Relaxed structures: In3GaP3Sb

A uniaxial stress strained In3GaP3Sb along [1-100]. Positive strain is tensile. Indices refer to the conventional cell of the ordered crystal (R3m). The atoms and the rest of the lattice relaxed, so that the only stress is the imposed one.

In3GaP3Sb (R3m), relaxed in PBE0:
{"group": "R3m", "cell": {"a": 4.21, "c": 41.223}, "sites": [["Ga", "3a", 0, 0, 0.0572], ["In", "3a", 0, 0, 0.3131], ["In", "3a", 0, 0, 0.5643], ["In", "3a", 0, 0, 0.8153], ["P", "3a", 0, 0, 0.2511], ["P", "3a", 0, 0, 0.5023], ["P", "3a", 0, 0, 0.9999], ["Sb", "3a", 0, 0, 0.7468]]}

In3GaP3Sb (R3m), -3% uniaxial strain along [1-100], relaxed in r2SCAN:
{"group": "Cm", "cell": {"a": 7.085, "b": 4.265, "c": 14.059, "beta": 100.56}, "sites": [["Ga", "2a", 0.0589, 0, 0.171], ["In", "2a", 0.0658, 0.5, 0.6923], ["In", "2a", 0.3142, 0, 0.9391], ["In", "2a", 0.3172, 0.5, 0.4451], ["P", "2a", 0.0011, 0.5, 0.5073], ["P", "2a", 0.2495, 0, 0.7541], ["P", "2a", 0.4977, 0.5, 0.0006], ["Sb", "2a", 0.2456, 0.5, 0.2406]]}

In3GaP3Sb (R3m), -3% uniaxial strain along [1-100], relaxed in PBEsol:
{"group": "Cm", "cell": {"a": 7.053, "b": 4.248, "c": 14.001, "beta": 100.59}, "sites": [["Ga", "2a", 0.0592, 0, 0.1709], ["In", "2a", 0.0658, 0.5, 0.6923], ["In", "2a", 0.3141, 0, 0.9389], ["In", "2a", 0.3172, 0.5, 0.4454], ["P", "2a", 0.0009, 0.5, 0.5073], ["P", "2a", 0.2494, 0, 0.7539], ["P", "2a", 0.4975, 0.5, 0.0003], ["Sb", "2a", 0.2457, 0.5, 0.241]]}

In3GaP3Sb (R3m), -3% uniaxial strain along [1-100], relaxed in r2SCAN+SOC:
{"group": "Cm", "cell": {"a": 7.083, "b": 4.264, "c": 14.056, "beta": 100.56}, "sites": [["Ga", "2a", 0.0589, 0, 0.171], ["In", "2a", 0.0658, 0.5, 0.6923], ["In", "2a", 0.3142, 0, 0.9391], ["In", "2a", 0.3172, 0.5, 0.4451], ["P", "2a", 0.0011, 0.5, 0.5073], ["P", "2a", 0.2495, 0, 0.7541], ["P", "2a", 0.4977, 0.5, 0.0006], ["Sb", "2a", 0.2456, 0.5, 0.2406]]}

In3GaP3Sb (R3m), -3% uniaxial strain along [1-100], relaxed in HSE06:
{"group": "Cm", "cell": {"a": 7.081, "b": 4.261, "c": 14.057, "beta": 100.53}, "sites": [["Ga", "2a", 0.0592, 0, 0.1711], ["In", "2a", 0.0657, 0.5, 0.6923], ["In", "2a", 0.3141, 0, 0.9389], ["In", "2a", 0.317, 0.5, 0.4453], ["P", "2a", 0.0009, 0.5, 0.5073], ["P", "2a", 0.2494, 0, 0.7539], ["P", "2a", 0.4977, 0.5, 0.0002], ["Sb", "2a", 0.2459, 0.5, 0.2411]]}

In3GaP3Sb (R3m), -3% uniaxial strain along [1-100], relaxed in PBE0:
{"group": "Cm", "cell": {"a": 7.073, "b": 4.256, "c": 14.045, "beta": 100.53}, "sites": [["Ga", "2a", 0.0592, 0, 0.1711], ["In", "2a", 0.0657, 0.5, 0.6923], ["In", "2a", 0.3141, 0, 0.9389], ["In", "2a", 0.317, 0.5, 0.4453], ["P", "2a", 0.0009, 0.5, 0.5073], ["P", "2a", 0.2494, 0, 0.7539], ["P", "2a", 0.4976, 0.5, 0.0002], ["Sb", "2a", 0.246, 0.5, 0.2411]]}

In3GaP3Sb (R3m), -1.5% uniaxial strain along [1-100], relaxed in r2SCAN:
{"group": "Cm", "cell": {"a": 7.195, "b": 4.24, "c": 14.014, "beta": 100.28}, "sites": [["Ga", "2a", 0.058, 0, 0.1712], ["In", "2a", 0.065, 0.5, 0.6926], ["In", "2a", 0.3137, 0, 0.9394], ["In", "2a", 0.3161, 0.5, 0.4454], ["P", "2a", 0.0017, 0.5, 0.507], ["P", "2a", 0.2504, 0, 0.7538], ["P", "2a", 0.4989, 0.5, 0.0003], ["Sb", "2a", 0.2462, 0.5, 0.2403]]}

In3GaP3Sb (R3m), -1.5% uniaxial strain along [1-100], relaxed in PBEsol:
{"group": "Cm", "cell": {"a": 7.162, "b": 4.222, "c": 13.954, "beta": 100.28}, "sites": [["Ga", "2a", 0.0582, 0, 0.1712], ["In", "2a", 0.065, 0.5, 0.6926], ["In", "2a", 0.3136, 0, 0.9391], ["In", "2a", 0.3162, 0.5, 0.4457], ["P", "2a", 0.0016, 0.5, 0.507], ["P", "2a", 0.2503, 0, 0.7536], ["P", "2a", 0.4988, 0.5, 0], ["Sb", "2a", 0.2463, 0.5, 0.2408]]}

In3GaP3Sb (R3m), -1.5% uniaxial strain along [1-100], relaxed in r2SCAN+SOC:
{"group": "Cm", "cell": {"a": 7.192, "b": 4.239, "c": 14.011, "beta": 100.27}, "sites": [["Ga", "2a", 0.058, 0, 0.1712], ["In", "2a", 0.065, 0.5, 0.6926], ["In", "2a", 0.3137, 0, 0.9393], ["In", "2a", 0.3162, 0.5, 0.4454], ["P", "2a", 0.0017, 0.5, 0.507], ["P", "2a", 0.2504, 0, 0.7538], ["P", "2a", 0.4989, 0.5, 0.0003], ["Sb", "2a", 0.2462, 0.5, 0.2403]]}

In3GaP3Sb (R3m), -1.5% uniaxial strain along [1-100], relaxed in HSE06:
{"group": "Cm", "cell": {"a": 7.191, "b": 4.237, "c": 14.012, "beta": 100.26}, "sites": [["Ga", "2a", 0.0581, 0, 0.1713], ["In", "2a", 0.065, 0.5, 0.6926], ["In", "2a", 0.3136, 0, 0.9391], ["In", "2a", 0.3161, 0.5, 0.4456], ["P", "2a", 0.0016, 0.5, 0.507], ["P", "2a", 0.2503, 0, 0.7536], ["P", "2a", 0.4988, 0.5, 0.9999], ["Sb", "2a", 0.2464, 0.5, 0.2408]]}

In3GaP3Sb (R3m), -1.5% uniaxial strain along [1-100], relaxed in PBE0:
{"group": "Cm", "cell": {"a": 7.182, "b": 4.232, "c": 14.0, "beta": 100.26}, "sites": [["Ga", "2a", 0.0581, 0, 0.1713], ["In", "2a", 0.065, 0.5, 0.6926], ["In", "2a", 0.3136, 0, 0.9391], ["In", "2a", 0.3161, 0.5, 0.4456], ["P", "2a", 0.0016, 0.5, 0.5071], ["P", "2a", 0.2503, 0, 0.7536], ["P", "2a", 0.4988, 0.5, 0.9999], ["Sb", "2a", 0.2464, 0.5, 0.2408]]}

In3GaP3Sb (R3m), +1.5% uniaxial strain along [1-100], relaxed in r2SCAN:
{"group": "Cm", "cell": {"a": 7.414, "b": 4.197, "c": 13.923, "beta": 99.85}, "sites": [["Ga", "2a", 0.0564, 0, 0.1717], ["In", "2a", 0.0637, 0.5, 0.6932], ["In", "2a", 0.3128, 0, 0.9399], ["In", "2a", 0.3145, 0.5, 0.4461], ["P", "2a", 0.0009, 0, 0.9997], ["P", "2a", 0.0027, 0.5, 0.5065], ["P", "2a", 0.2519, 0, 0.7531], ["Sb", "2a", 0.2471, 0.5, 0.2397]]}

In3GaP3Sb (R3m), +1.5% uniaxial strain along [1-100], relaxed in PBEsol:
{"group": "Cm", "cell": {"a": 7.38, "b": 4.176, "c": 13.859, "beta": 99.83}, "sites": [["Ga", "2a", 0.0562, 0, 0.1717], ["In", "2a", 0.0637, 0.5, 0.6933], ["In", "2a", 0.3127, 0, 0.9397], ["In", "2a", 0.3146, 0.5, 0.4464], ["P", "2a", 0.0009, 0, 0.9994], ["P", "2a", 0.0028, 0.5, 0.5065], ["P", "2a", 0.2519, 0, 0.753], ["Sb", "2a", 0.2473, 0.5, 0.2402]]}

In3GaP3Sb (R3m), +1.5% uniaxial strain along [1-100], relaxed in r2SCAN+SOC:
{"group": "Cm", "cell": {"a": 7.412, "b": 4.195, "c": 13.919, "beta": 99.85}, "sites": [["Ga", "2a", 0.0564, 0, 0.1717], ["In", "2a", 0.0637, 0.5, 0.6932], ["In", "2a", 0.3128, 0, 0.9398], ["In", "2a", 0.3145, 0.5, 0.4461], ["P", "2a", 0.0009, 0, 0.9997], ["P", "2a", 0.0027, 0.5, 0.5065], ["P", "2a", 0.2518, 0, 0.7531], ["Sb", "2a", 0.2472, 0.5, 0.2398]]}

In3GaP3Sb (R3m), +1.5% uniaxial strain along [1-100], relaxed in HSE06:
{"group": "Cm", "cell": {"a": 7.41, "b": 4.195, "c": 13.921, "beta": 99.85}, "sites": [["Ga", "2a", 0.0564, 0, 0.1718], ["In", "2a", 0.0637, 0.5, 0.6932], ["In", "2a", 0.3127, 0, 0.9397], ["In", "2a", 0.3146, 0.5, 0.4463], ["P", "2a", 0.0008, 0, 0.9993], ["P", "2a", 0.0028, 0.5, 0.5065], ["P", "2a", 0.2518, 0, 0.753], ["Sb", "2a", 0.2473, 0.5, 0.2402]]}

In3GaP3Sb (R3m), +1.5% uniaxial strain along [1-100], relaxed in PBE0:
{"group": "Cm", "cell": {"a": 7.401, "b": 4.19, "c": 13.909, "beta": 99.85}, "sites": [["Ga", "2a", 0.0564, 0, 0.1718], ["In", "2a", 0.0637, 0.5, 0.6932], ["In", "2a", 0.3127, 0, 0.9396], ["In", "2a", 0.3146, 0.5, 0.4463], ["P", "2a", 0.0008, 0, 0.9993], ["P", "2a", 0.0028, 0.5, 0.5065], ["P", "2a", 0.2518, 0, 0.753], ["Sb", "2a", 0.2473, 0.5, 0.2402]]}

In3GaP3Sb (R3m), +3% uniaxial strain along [1-100], relaxed in r2SCAN:
{"group": "Cm", "cell": {"a": 7.524, "b": 4.178, "c": 13.876, "beta": 99.69}, "sites": [["Ga", "2a", 0.0558, 0, 0.172], ["In", "2a", 0.0632, 0.5, 0.6935], ["In", "2a", 0.3124, 0, 0.9401], ["In", "2a", 0.3138, 0.5, 0.4465], ["P", "2a", 0.0017, 0, 0.9994], ["P", "2a", 0.0032, 0.5, 0.5062], ["P", "2a", 0.2525, 0, 0.7528], ["Sb", "2a", 0.2476, 0.5, 0.2394]]}

In3GaP3Sb (R3m), +3% uniaxial strain along [1-100], relaxed in PBEsol:
{"group": "Cm", "cell": {"a": 7.49, "b": 4.157, "c": 13.811, "beta": 99.66}, "sites": [["Ga", "2a", 0.0554, 0, 0.172], ["In", "2a", 0.0632, 0.5, 0.6936], ["In", "2a", 0.3123, 0, 0.9399], ["In", "2a", 0.3139, 0.5, 0.4468], ["P", "2a", 0.0017, 0, 0.999], ["P", "2a", 0.0033, 0.5, 0.5062], ["P", "2a", 0.2525, 0, 0.7526], ["Sb", "2a", 0.2477, 0.5, 0.2398]]}

In3GaP3Sb (R3m), +3% uniaxial strain along [1-100], relaxed in r2SCAN+SOC:
{"group": "Cm", "cell": {"a": 7.521, "b": 4.177, "c": 13.873, "beta": 99.69}, "sites": [["Ga", "2a", 0.0558, 0, 0.172], ["In", "2a", 0.0632, 0.5, 0.6935], ["In", "2a", 0.3124, 0, 0.9401], ["In", "2a", 0.3138, 0.5, 0.4465], ["P", "2a", 0.0017, 0, 0.9994], ["P", "2a", 0.0031, 0.5, 0.5062], ["P", "2a", 0.2524, 0, 0.7528], ["Sb", "2a", 0.2476, 0.5, 0.2395]]}

In3GaP3Sb (R3m), +3% uniaxial strain along [1-100], relaxed in HSE06:
{"group": "Cm", "cell": {"a": 7.519, "b": 4.177, "c": 13.876, "beta": 99.71}, "sites": [["Ga", "2a", 0.0557, 0, 0.1721], ["In", "2a", 0.0632, 0.5, 0.6935], ["In", "2a", 0.3123, 0, 0.9399], ["In", "2a", 0.314, 0.5, 0.4466], ["P", "2a", 0.0015, 0, 0.999], ["P", "2a", 0.0032, 0.5, 0.5063], ["P", "2a", 0.2524, 0, 0.7527], ["Sb", "2a", 0.2477, 0.5, 0.2399]]}

In3GaP3Sb (R3m), +3% uniaxial strain along [1-100], relaxed in PBE0:
{"group": "Cm", "cell": {"a": 7.51, "b": 4.171, "c": 13.863, "beta": 99.7}, "sites": [["Ga", "2a", 0.0557, 0, 0.1721], ["In", "2a", 0.0632, 0.5, 0.6935], ["In", "2a", 0.3123, 0, 0.9399], ["In", "2a", 0.3139, 0.5, 0.4466], ["P", "2a", 0.0015, 0, 0.999], ["P", "2a", 0.0033, 0.5, 0.5063], ["P", "2a", 0.2524, 0, 0.7527], ["Sb", "2a", 0.2477, 0.5, 0.2399]]}

In3GaP3Sb (R3m), +3% uniaxial strain along [1-100], other dimensions held, relaxed in r2SCAN:
{"group": "Cm", "cell": {"a": 7.523, "b": 4.217, "c": 13.982, "beta": 100.33}, "sites": [["Ga", "2a", 0.0567, 0, 0.1719], ["In", "2a", 0.063, 0.5, 0.6935], ["In", "2a", 0.312, 0, 0.9401], ["In", "2a", 0.3136, 0.5, 0.4464], ["P", "2a", 0.0012, 0, 0.9995], ["P", "2a", 0.0028, 0.5, 0.5063], ["P", "2a", 0.2522, 0, 0.753], ["Sb", "2a", 0.2485, 0.5, 0.2393]]}

In3GaP3Sb (R3m), +3% uniaxial strain along [1-100], other dimensions held, relaxed in PBEsol:
{"group": "Cm", "cell": {"a": 7.489, "b": 4.198, "c": 13.918, "beta": 100.33}, "sites": [["Ga", "2a", 0.0565, 0, 0.1719], ["In", "2a", 0.063, 0.5, 0.6935], ["In", "2a", 0.312, 0, 0.9399], ["In", "2a", 0.3136, 0.5, 0.4467], ["P", "2a", 0.0012, 0, 0.9992], ["P", "2a", 0.0029, 0.5, 0.5063], ["P", "2a", 0.2522, 0, 0.7527], ["Sb", "2a", 0.2487, 0.5, 0.2397]]}

In3GaP3Sb (R3m), +3% uniaxial strain along [1-100], other dimensions held, relaxed in r2SCAN+SOC:
{"group": "Cm", "cell": {"a": 7.521, "b": 4.216, "c": 13.978, "beta": 100.33}, "sites": [["Ga", "2a", 0.0568, 0, 0.1719], ["In", "2a", 0.063, 0.5, 0.6935], ["In", "2a", 0.312, 0, 0.94], ["In", "2a", 0.3135, 0.5, 0.4464], ["P", "2a", 0.0012, 0, 0.9995], ["P", "2a", 0.0028, 0.5, 0.5064], ["P", "2a", 0.2522, 0, 0.7529], ["Sb", "2a", 0.2485, 0.5, 0.2394]]}

In3GaP3Sb (R3m), +3% uniaxial strain along [1-100], other dimensions held, relaxed in HSE06:
{"group": "Cm", "cell": {"a": 7.519, "b": 4.215, "c": 13.98, "beta": 100.33}, "sites": [["Ga", "2a", 0.0566, 0, 0.172], ["In", "2a", 0.0631, 0.5, 0.6934], ["In", "2a", 0.312, 0, 0.9398], ["In", "2a", 0.3137, 0.5, 0.4466], ["P", "2a", 0.0011, 0, 0.9992], ["P", "2a", 0.0029, 0.5, 0.5064], ["P", "2a", 0.2521, 0, 0.7528], ["Sb", "2a", 0.2485, 0.5, 0.2398]]}

In3GaP3Sb (R3m), +3% uniaxial strain along [1-100], other dimensions held, relaxed in PBE0:
{"group": "Cm", "cell": {"a": 7.51, "b": 4.21, "c": 13.967, "beta": 100.33}, "sites": [["Ga", "2a", 0.0565, 0, 0.172], ["In", "2a", 0.0631, 0.5, 0.6934], ["In", "2a", 0.312, 0, 0.9398], ["In", "2a", 0.3137, 0.5, 0.4466], ["P", "2a", 0.0011, 0, 0.9991], ["P", "2a", 0.0029, 0.5, 0.5064], ["P", "2a", 0.2521, 0, 0.7528], ["Sb", "2a", 0.2485, 0.5, 0.2398]]}
